Relaxed structures: Sc5O2

The amount of C in Sc5O2 was varied, by putting it in place of one O atom in cells of 28 and 14 atoms. In each cell the atoms and the lattice relaxed.

Sc5O2 (C2/c), relaxed in PBEsol:
{"group": "C2/c", "cell": {"a": 14.09, "b": 5.487, "c": 6.058, "beta": 104.63}, "sites": [["O", "8f", 0.1514, 0.2469, 0.3047], ["Sc", "4e", 0, 0.0934, 0.25], ["Sc", "8f", 0.1026, 0.4271, 0.9643], ["Sc", "8f", 0.2027, 0.0679, 0.6382]]}

Sc5O2 (C2/c), relaxed in HSEsol:
{"group": "C2/c", "cell": {"a": 14.142, "b": 5.465, "c": 6.091, "beta": 104.23}, "sites": [["O", "8f", 0.151, 0.2457, 0.3064], ["Sc", "4e", 0, 0.0923, 0.25], ["Sc", "8f", 0.1019, 0.4314, 0.9696], ["Sc", "8f", 0.2036, 0.0648, 0.6344]]}

Sc5O2 (C2/c), relaxed in HSE06:
{"group": "C2/c", "cell": {"a": 14.279, "b": 5.518, "c": 6.144, "beta": 104.24}, "sites": [["O", "8f", 0.1511, 0.2453, 0.3069], ["Sc", "4e", 0, 0.093, 0.25], ["Sc", "8f", 0.1019, 0.4317, 0.9691], ["Sc", "8f", 0.2034, 0.0647, 0.6344]]}

C substituting for O in Sc5O2 (C2/c), 12.5% C, relaxed in r2SCAN:
28
Lattice="-7.1535 -2.7595 0.0025 1.5499 5.5383 -5.9482 1.5724 -5.5578 -5.9604" pbc="T T T"
Sc -1.329 -2.409 -11.061
O 0.657 -1.363 -10.723
Sc 2.717 -0.552 -10.376
Sc -0.345 0.373 -9.719
Sc -3.313 -0.39 -9.104
Sc 0.804 -2.376 -8.722
Sc -2.134 -3.124 -8.128
O -0.159 -4.185 -7.794
O -0.129 1.39 -7.759
Sc -5.202 -2.231 -7.424
O -3.118 -1.393 -7.109
Sc -1.121 -0.379 -6.776
Sc -1.089 -5.927 -6.736
Sc -4.078 -5.13 -6.185
Sc -4.067 0.396 -6.135
Sc 0.005 -3.189 -5.76
Sc 0.034 2.369 -5.739
Sc -2.891 -2.414 -5.161
O -0.9 -1.377 -4.82
Sc 1.173 -0.561 -4.496
O -3.9 -4.152 -4.14
O -3.901 1.392 -4.117
Sc -1.873 0.381 -3.807
Sc -4.887 -0.426 -3.225
Sc -0.71 -2.38 -2.807
Sc -3.678 -3.155 -2.17
Sc 0.388 0.495 -1.502
C -4.667 -1.387 -1.156

C substituting for O in Sc5O2 (C2/c), 12.5% C, relaxed in PBEsol:
28
Lattice="-7.0673 -2.74 0.01 1.5386 5.4965 -5.8821 1.5543 -5.5042 -5.8851" pbc="T T T"
Sc -1.309 -2.357 -10.911
O 0.662 -1.342 -10.585
Sc 2.691 -0.534 -10.257
Sc -0.333 0.387 -9.622
Sc -3.26 -0.392 -9.01
Sc 0.805 -2.342 -8.596
Sc -2.102 -3.112 -8.014
O -0.135 -4.135 -7.683
O -0.11 1.369 -7.66
Sc -5.132 -2.212 -7.329
O -3.075 -1.383 -7.028
Sc -1.098 -0.387 -6.705
Sc -4.021 -5.076 -6.115
Sc -4.009 0.409 -6.077
Sc 0.008 -3.165 -5.67
Sc 0.032 2.349 -5.659
Sc -2.856 -2.375 -5.079
O -0.888 -1.358 -4.747
Sc 1.165 -0.542 -4.437
O -3.857 -4.099 -4.088
O -3.856 1.392 -4.085
Sc -1.853 0.392 -3.769
Sc -4.816 -0.425 -3.194
Sc -0.707 -2.35 -2.751
Sc -3.634 -3.147 -2.118
Sc 0.378 0.483 -1.484
C -4.634 -1.391 -1.151
Sc -2.631 -0.384 -0.79

C substituting for O in Sc5O2 (C2/c), 12.5% C, relaxed in HSEsol:
28
Lattice="-7.0922 -2.7244 -0.0147 1.5242 5.4632 -5.9118 1.5465 -5.492 -5.9328" pbc="T T T"
Sc -1.323 -2.403 -11.011
O 0.621 -1.337 -10.68
Sc 2.67 -0.539 -10.321
Sc -0.38 0.367 -9.652
Sc -3.323 -0.38 -9.047
Sc 0.797 -2.361 -8.701
Sc -2.124 -3.087 -8.105
O -0.188 -4.14 -7.766
O -0.14 1.37 -7.715
Sc -5.173 -2.222 -7.403
O -3.108 -1.395 -7.069
Sc -1.097 -5.839 -6.705
Sc -1.134 -0.368 -6.74
Sc -4.084 -5.087 -6.163
Sc -4.057 0.366 -6.093
Sc 0.014 -3.144 -5.753
Sc 0.05 2.343 -5.725
Sc -2.864 -2.399 -5.148
O -0.901 -1.35 -4.811
Sc 1.149 -0.544 -4.475
O -3.873 -4.11 -4.144
O -3.881 1.379 -4.106
Sc -1.875 0.374 -3.787
Sc -4.877 -0.417 -3.199
Sc -0.687 -2.362 -2.821
Sc -3.645 -3.112 -2.181
Sc 0.382 0.472 -1.492
C -4.61 -1.387 -1.136

C substituting for O in Sc5O2 (C2/c), 12.5% C, relaxed in HSE06:
28
Lattice="-7.1666 -2.7458 -0.0212 1.5338 5.509 -5.9693 1.5583 -5.5373 -5.9893" pbc="T T T"
O 0.608 -1.34 -10.795
Sc 2.688 -0.538 -10.419
Sc -0.39 0.378 -9.735
Sc -3.373 -0.377 -9.135
Sc 0.796 -2.377 -8.792
Sc -2.157 -3.103 -8.19
O -0.218 -4.179 -7.851
O -0.158 1.393 -7.79
Sc -5.232 -2.245 -7.483
O -3.148 -1.408 -7.127
Sc -1.109 -5.884 -6.764
Sc -1.151 -0.361 -6.803
Sc -4.133 -5.137 -6.234
Sc -4.108 0.359 -6.15
Sc 0.013 -3.165 -5.819
Sc 0.055 2.359 -5.783
Sc -2.9 -2.427 -5.202
Sc -2.904 3.101 -5.135
O -0.913 -1.353 -4.87
Sc 1.153 -0.548 -4.521
O -3.912 -4.16 -4.197
O -3.92 1.387 -4.143
Sc -1.892 0.379 -3.821
Sc -4.941 -0.422 -3.226
Sc -0.695 -2.383 -2.854
Sc -3.693 -3.126 -2.214
Sc -6.773 -2.266 -1.527
C -4.637 -1.392 -1.137

C substituting for O in Sc5O2 (C2/c), 25% C, relaxed in r2SCAN:
14
Lattice="-0.0219 5.5548 0.015 -1.5798 0.0224 5.9821 7.1993 -2.8058 -0.0278" pbc="T T T"
Sc 5.623 -0.43 0.201
Sc 2.721 0.355 0.827
O 4.712 1.409 1.154
Sc 6.77 2.193 1.499
O 1.686 4.151 1.831
Sc 3.728 3.172 2.172
Sc 0.683 2.36 2.766
Sc 4.87 0.405 3.163
Sc 1.906 -0.362 3.782
O 3.895 -1.378 4.139
Sc 6.007 -2.282 4.459
C 0.913 1.397 4.816
Sc 2.935 2.401 5.182
Sc -0.067 3.205 5.768

C substituting for O in Sc5O2 (C2/c), 25% C, relaxed in PBEsol:
14
Lattice="-0.0137 5.5047 0.0085 -1.5731 0.013 5.9114 7.1112 -2.77 -0.0384" pbc="T T T"
Sc 5.552 -0.418 0.201
Sc 2.686 0.38 0.826
O 4.658 1.403 1.144
Sc 6.695 2.187 1.47
O 1.658 4.14 1.79
Sc 3.675 3.151 2.116
Sc 0.688 2.334 2.709
Sc 4.81 0.404 3.136
Sc 1.88 -0.385 3.754
O 3.864 -1.375 4.093
Sc 5.92 -2.263 4.398
C 0.873 1.364 4.735
Sc 2.89 2.359 5.085
Sc -0.068 3.183 5.676

C substituting for O in Sc5O2 (C2/c), 25% C, relaxed in HSEsol:
14
Lattice="-0.0224 5.4877 0.0238 -1.5501 0.0319 5.952 7.1388 -2.7728 -0.0125" pbc="T T T"
Sc 5.6 -0.424 0.197
Sc 2.714 0.323 0.835
O 4.664 1.417 1.149
Sc 6.711 2.181 1.51
O 1.678 4.09 1.823
Sc 3.699 3.149 2.199
Sc 0.659 2.348 2.789
Sc 4.855 0.398 3.132
Sc 1.902 -0.343 3.751
O 3.855 -1.346 4.133
Sc -1.165 0.507 4.465
C 0.941 1.371 4.825
Sc 2.923 2.397 5.181
Sc -0.071 3.16 5.755

C substituting for O in Sc5O2 (C2/c), 25% C, relaxed in HSE06:
14
Lattice="-0.0207 5.5379 0.0214 -1.5644 0.0289 6.0051 7.2116 -2.7957 -0.0092" pbc="T T T"
Sc 5.662 -0.432 0.194
Sc 2.735 0.312 0.836
O 4.71 1.44 1.155
Sc 6.782 2.202 1.521
O 1.711 4.103 1.845
Sc 3.749 3.184 2.229
Sc 0.657 2.364 2.819
Sc 4.907 0.401 3.154
Sc 1.915 -0.327 3.779
O 3.87 -1.363 4.164
Sc -1.163 0.512 4.509
C 0.971 1.401 4.875
Sc 2.955 2.42 5.238
Sc -0.076 3.181 5.803
